Relaxed structures: As2O3

Sheets with different numbers of (010) layers were taken from layered As2O3, stacked as in the bulk. Each sheet stands free in vacuum, and its atoms and in-plane lattice relaxed.

As2O3 (Fdd2), relaxed in r2SCAN+D3(BJ) (VASP) (doubtful):
{"group": "Fdd2", "cell": {"a": 8.523, "b": 17.705, "c": 4.447}, "sites": [["As", "16b", 0.0932, 0.204, 0.6504], ["O", "8a", 0, 0, 0.6002], ["O", "16b", 0.0426, 0.2903, 0.4531]]}

As2O3 (Fdd2), relaxed in PBE+D3(BJ) (VASP):
{"group": "Fdd2", "cell": {"a": 8.679, "b": 17.563, "c": 4.482}, "sites": [["As", "16b", 0.0934, 0.2964, 0.8515], ["O", "8a", 0, 0, 0.399], ["O", "16b", 0.0416, 0.2074, 0.0455]]}

As2O3 (Fdd2), relaxed in PBE+D2 (Quantum ESPRESSO):
{"group": "Fdd2", "cell": {"a": 8.786, "b": 17.453, "c": 4.46}, "sites": [["As", "16b", 0.0942, 0.2967, 0.8529], ["O", "8a", 0, 0, 0.3964], ["O", "16b", 0.0412, 0.2062, 0.0454]]}

A sheet of As2O3 (Fdd2), 1 layer, relaxed in r2SCAN+D3(BJ) (VASP):
5
Lattice="4.8019 -0.0022 0 -2.0905 3.9653 0 0 0 14.6288" pbc="T T F"
As 2.779 0.965 6.497
O 1.135 1.631 6.608
O -1.249 2.368 7.314
O 0.725 3.948 8.021
As 0.345 2.215 8.132

A sheet of As2O3 (Fdd2), 1 layer, relaxed in PBE+D3(BJ) (VASP):
5
Lattice="4.88 0.0174 0 -2.1084 3.9992 0 0 0 14.6288" pbc="T T F"
As 2.833 0.978 6.499
O 1.168 1.668 6.569
O -1.26 2.389 7.314
As 0.364 2.231 8.13
O 0.736 3.995 8.06

A sheet of As2O3 (Fdd2), 1 layer, relaxed in PBE+D2 (Quantum ESPRESSO):
5
Lattice="4.9117 0.034 0 -2.1085 3.9993 0 0 0 14.6288" pbc="T T F"
As 2.86 0.988 6.496
O 1.18 1.672 6.557
O -1.264 2.398 7.314
As 0.372 2.232 8.133
O 0.758 4.005 8.072

A sheet of As2O3 (Fdd2), 2 layers, relaxed in r2SCAN+D3(BJ) (VASP):
10
Lattice="4.805 0.0062 0 -2.085 3.9483 0 0 0 19.1984" pbc="T T F"
As 2.784 0.964 6.53
O 1.139 1.626 6.638
O -1.246 2.365 7.34
O 0.735 3.937 8.059
As 0.345 2.204 8.163
As 2.748 2.207 11.035
O -1.668 3.934 11.14
O 1.157 2.368 11.859
O 3.541 1.629 12.561
As 0.382 0.961 12.668

A sheet of As2O3 (Fdd2), 2 layers, relaxed in PBE+D3(BJ) (VASP):
10
Lattice="4.8826 0.0243 0 -2.1038 3.9816 0 0 0 19.1984" pbc="T T F"
As 2.837 0.977 6.549
O 1.169 1.658 6.62
O -1.258 2.387 7.359
O 0.749 3.982 8.112
As 0.363 2.22 8.181
As 2.804 2.232 11.017
O -1.692 3.97 11.086
O 1.183 2.399 11.84
As 0.396 0.965 12.649
O 3.61 1.671 12.579

A sheet of As2O3 (Fdd2), 2 layers, relaxed in PBE+D2 (Quantum ESPRESSO):
10
Lattice="4.9218 0.0464 0 -2.1027 3.9758 0 0 0 19.1984" pbc="T T F"
As 2.87 0.99 6.574
O 1.187 1.665 6.633
O -1.262 2.392 7.385
As 0.373 2.218 8.21
O 0.773 3.989 8.153
As 2.833 2.241 10.988
O -1.688 3.965 11.046
O 1.199 2.415 11.813
As 0.409 0.967 12.625
O 3.648 1.688 12.565

A sheet of As2O3 (Fdd2), 3 layers, relaxed in r2SCAN+D3(BJ) (VASP):
15
Lattice="4.803 0.0122 0 -2.0792 3.9438 0 0 0 23.7681" pbc="T T F"
As 2.787 0.964 6.581
O 1.141 1.625 6.686
O -1.243 2.36 7.39
O 0.739 3.933 8.111
As 0.348 2.201 8.213
As 2.748 2.214 11.068
O -1.66 3.932 11.172
O 1.152 2.376 11.884
O 3.536 1.632 12.596
As 0.384 0.968 12.7
As 1.751 2.94 15.555
O 0.101 3.597 15.657
O 4.598 0.399 16.378
O 1.778 1.961 17.082
As 1.393 0.229 17.187

A sheet of As2O3 (Fdd2), 3 layers, relaxed in PBE+D3(BJ) (VASP):
15
Lattice="4.8786 0.0317 0 -2.0959 3.9756 0 0 0 23.7681" pbc="T T F"
As 2.841 0.978 6.599
O 1.172 1.658 6.667
O -1.254 2.381 7.41
As 0.367 2.216 8.231
O 0.754 3.978 8.164
As 2.803 2.24 11.067
O -1.682 3.968 11.139
O 1.178 2.408 11.884
O 3.603 1.674 12.629
As 0.399 0.973 12.701
As 1.795 2.968 15.537
O 0.123 3.645 15.604
O 4.671 0.424 16.358
O 1.801 1.989 17.101
As 1.419 0.228 17.169

A sheet of As2O3 (Fdd2), 3 layers, relaxed in PBE+D2 (Quantum ESPRESSO):
15
Lattice="4.9189 0.0585 0 -2.0914 3.967 0 0 0 23.7681" pbc="T T F"
As 2.875 0.992 6.662
O 1.19 1.665 6.717
O 3.661 2.442 7.475
O 0.779 3.983 8.241
As 0.378 2.212 8.297
As 2.835 2.251 11.066
O -1.675 3.961 11.124
O 1.196 2.426 11.884
O 3.643 1.695 12.644
As 0.415 0.975 12.702
As 1.835 2.98 15.471
O 0.147 3.649 15.527
O -0.21 0.401 16.293
As 1.43 0.231 17.106
O 1.827 2 17.051
